Relaxed structures: NiCuZn2

Biaxial strain was applied to NiCuZn2 in the (010) plane. Positive strain is tensile. Indices refer to the conventional cell of the ordered crystal (Pmmm). On the tetragonal axes of the simpler crystal in which Ni and Cu aren't told apart, (010) is of the type {001}. The atoms and the rest of the lattice relaxed, so that the only stress is the imposed one.

NiCuZn2 (Pmmm), relaxed in PBE (our DFT code):
{"group": "Pmmm", "cell": {"a": 2.698, "b": 3.424, "c": 5.434}, "sites": [["Cu", "1a", 0, 0, 0], ["Ni", "1c", 0, 0, 0.5], ["Zn", "2t", 0.5, 0.5, 0.2577]]}

NiCuZn2 (Pmmm), relaxed in AM05 (VASP):
{"group": "Pmmm", "cell": {"a": 2.653, "b": 3.367, "c": 5.332}, "sites": [["Cu", "1a", 0, 0, 0], ["Ni", "1c", 0, 0, 0.5], ["Zn", "2t", 0.5, 0.5, 0.2572]]}

NiCuZn2 (Pmmm), relaxed in r2SCAN (our DFT code):
{"group": "Pmmm", "cell": {"a": 2.665, "b": 3.356, "c": 5.369}, "sites": [["Cu", "1a", 0, 0, 0], ["Ni", "1c", 0, 0, 0.5], ["Zn", "2t", 0.5, 0.5, 0.2575]]}

NiCuZn2 (Pmmm), relaxed in vdW-DF-cx (SIESTA):
{"group": "Pmmm", "cell": {"a": 2.683, "b": 3.298, "c": 5.414}, "sites": [["Cu", "1a", 0, 0, 0], ["Ni", "1c", 0, 0, 0.5], ["Zn", "2t", 0.5, 0.5, 0.2565]]}

NiCuZn2 (Pmmm), -2.4% biaxial strain in the (010) plane, relaxed in PBE (our DFT code):
{"group": "Pmmm", "cell": {"a": 2.633, "b": 3.566, "c": 5.303}, "sites": [["Cu", "1a", 0, 0, 0], ["Ni", "1c", 0, 0, 0.5], ["Zn", "2t", 0.5, 0.5, 0.2569]]}

NiCuZn2 (Pmmm), -2.4% biaxial strain in the (010) plane, relaxed in vdW-DF-cx (SIESTA):
{"group": "Pmmm", "cell": {"a": 2.618, "b": 3.443, "c": 5.286}, "sites": [["Cu", "1a", 0, 0, 0], ["Ni", "1c", 0, 0, 0.5], ["Zn", "2t", 0.5, 0.5, 0.2566]]}

NiCuZn2 (Pmmm), -1.2% biaxial strain in the (010) plane, relaxed in PBE (our DFT code):
{"group": "Pmmm", "cell": {"a": 2.666, "b": 3.498, "c": 5.369}, "sites": [["Cu", "1a", 0, 0, 0], ["Ni", "1c", 0, 0, 0.5], ["Zn", "2t", 0.5, 0.5, 0.2573]]}

NiCuZn2 (Pmmm), -1.2% biaxial strain in the (010) plane, relaxed in vdW-DF-cx (SIESTA):
{"group": "Pmmm", "cell": {"a": 2.651, "b": 3.37, "c": 5.351}, "sites": [["Cu", "1a", 0, 0, 0], ["Ni", "1c", 0, 0, 0.5], ["Zn", "2t", 0.5, 0.5, 0.2574]]}

NiCuZn2 (Pmmm), +1.2% biaxial strain in the (010) plane, relaxed in PBE (our DFT code):
{"group": "Pmmm", "cell": {"a": 2.73, "b": 3.36, "c": 5.499}, "sites": [["Cu", "1a", 0, 0, 0], ["Ni", "1c", 0, 0, 0.5], ["Zn", "2t", 0.5, 0.5, 0.2581]]}

NiCuZn2 (Pmmm), +1.2% biaxial strain in the (010) plane, relaxed in vdW-DF-cx (SIESTA):
{"group": "Pmmm", "cell": {"a": 2.715, "b": 3.221, "c": 5.481}, "sites": [["Cu", "1a", 0, 0, 0], ["Ni", "1c", 0, 0, 0.5], ["Zn", "2t", 0.5, 0.5, 0.2568]]}

NiCuZn2 (Pmmm), +2.4% biaxial strain in the (010) plane, relaxed in PBE (our DFT code):
{"group": "Pmmm", "cell": {"a": 2.763, "b": 3.283, "c": 5.564}, "sites": [["Cu", "1a", 0, 0, 0], ["Ni", "1c", 0, 0, 0.5], ["Zn", "2t", 0.5, 0.5, 0.2581]]}

NiCuZn2 (Pmmm), +2.4% biaxial strain in the (010) plane, relaxed in AM05 (VASP):
{"group": "Pmmm", "cell": {"a": 2.717, "b": 3.226, "c": 5.461}, "sites": [["Cu", "1a", 0, 0, 0], ["Ni", "1c", 0, 0, 0.5], ["Zn", "2t", 0.5, 0.5, 0.2574]]}

NiCuZn2 (Pmmm), +2.4% biaxial strain in the (010) plane, relaxed in r2SCAN (our DFT code):
{"group": "Pmmm", "cell": {"a": 2.729, "b": 3.208, "c": 5.498}, "sites": [["Cu", "1a", 0, 0, 0], ["Ni", "1c", 0, 0, 0.5], ["Zn", "2t", 0.5, 0.5, 0.2576]]}

NiCuZn2 (Pmmm), +2.4% biaxial strain in the (010) plane, relaxed in vdW-DF-cx (SIESTA):
{"group": "Pmmm", "cell": {"a": 2.747, "b": 3.145, "c": 5.546}, "sites": [["Cu", "1a", 0, 0, 0], ["Ni", "1c", 0, 0, 0.5], ["Zn", "2t", 0.5, 0.5, 0.2563]]}

NiCuZn2 (Pmmm), +2.4% biaxial strain in the (010) plane, other dimensions held, relaxed in PBE (our DFT code):
{"group": "Pmmm", "cell": {"a": 2.763, "b": 3.424, "c": 5.564}, "sites": [["Cu", "1a", 0, 0, 0], ["Ni", "1c", 0, 0, 0.5], ["Zn", "2t", 0.5, 0.5, 0.2592]]}

NiCuZn2 (Pmmm), +2.4% biaxial strain in the (010) plane, other dimensions held, relaxed in vdW-DF-cx (SIESTA):
{"group": "Pmmm", "cell": {"a": 2.747, "b": 3.297, "c": 5.546}, "sites": [["Cu", "1a", 0, 0, 0], ["Ni", "1c", 0, 0, 0.5], ["Zn", "2t", 0.5, 0.5, 0.2578]]}
